Relaxed structures: YHo3N4

In YHo3N4, every Y atom was replaced by Sc or La. Each began in the structure of YHo3N4, and the atoms and the lattice relaxed within its symmetry.

LaHo3N4 (Pm-3m), held on the lattice of YHo3N4, spin-polarized, relaxed in PBEsol:
{"group": "Pm-3m", "cell": {"a": 4.818}, "sites": [["Ho", "3c", 0, 0.5, 0.5], ["La", "1a", 0, 0, 0], ["N", "1b", 0.5, 0.5, 0.5], ["N", "3d", 0, 0, 0.5]]}
